Tetragonal KLiMgTe2 from first principles

The starting structure is a calculated one from the Alexandria database (agm002283720).

How was it computed?
PBEsol: plane-wave DFT (VASP), gave the structure
HSE06: hybrid DFT (VASP), relaxed for itself

Computing times, on virtual CPUs of a shared Intel Xeon server
Method | k-points | One run
PBEsol (VASP) | 6×6×6 | not given
r2SCAN (VASP) | 6×6×6 | not given
TASK (GPAW) | 6×6×6 | 3.4 min on 2 CPUs
N12-SX (VASP) | 4×4×4 | not given
HSE06 (VASP) | 4×4×4 | not given
One run is the wall time to compute the 5-atom cell from scratch, at fixed geometry with those k-points, plus any analysis of its bands, orbitals and charges, which differs between methods. Semilocal runs correct the energies, forces and stresses of N12-SX (VASP) and HSE06 (VASP) for a coarse k-mesh, and a single run's time leaves them out.

Spin-orbit coupling is left out of the properties listed below, though the crystal holds Te. For the thermal conductivity, force constants were fitted to randomly displaced supercells, with k-meshes of their own, for the phonons' Boltzmann equation with three-phonon, four-phonon and isotope scattering. The crystal is perfect, ordered and at its 0 K volume, and conduction and scattering by electrons are left out. With PBEsol, half of about 90 measured crystals came within a fifth and nine in ten within a factor of 1.7, not counting the softest and most anharmonic, for which no value is given. Heat that tunnels between modes is added, by Wigner's formula. Where vibrations are sensitive to thermal motion, as here, PBEsol has typically come out a sixth too low. A random alloy can conduct several times less than an ordered one, and tens of times less if its masses differ widely. A learned potential lacks long-range dipole forces, and is typically 10 to 25% from DFT. The HSE06 k-mesh is coarse, which can put its gap about 0.05 eV off.

Where are the atoms?
data_KLiMgTe2
_symmetry_space_group_name_H-M 'I-4m2'
_symmetry_Int_Tables_number 119
_cell_length_a 4.499
_cell_length_b 4.499
_cell_length_c 14.853
_cell_angle_alpha 90
_cell_angle_beta 90
_cell_angle_gamma 90
loop_
_atom_site_label
_atom_site_fract_x
_atom_site_fract_y
_atom_site_fract_z
Li1 0 0.5 0.25
Mg1 0.5 0 0.25
K1 0 0 0
Te1 0 0 0.3619

What does the calculation predict?
Property | PBEsol | HSE06
Band gap (eV) | 2.15 | 3.00
Formation energy (eV/atom) | −1.006 | −1.169
Volume per atom (Å³) | 30.07 | 31.11
Mean lattice thermal conductivity at 300 K (W/(m K)) | 0.895 | n/a

In PBEsol the gap is indirect; the valence edge is mainly Te p; the conduction edge is mainly Te s and Mg s. TASK in the program GPAW disagrees on the band gap, giving 3.90 eV.

What is known of its stability?
At 0 K, PBEsol finds no imaginary vibration at the zone centre.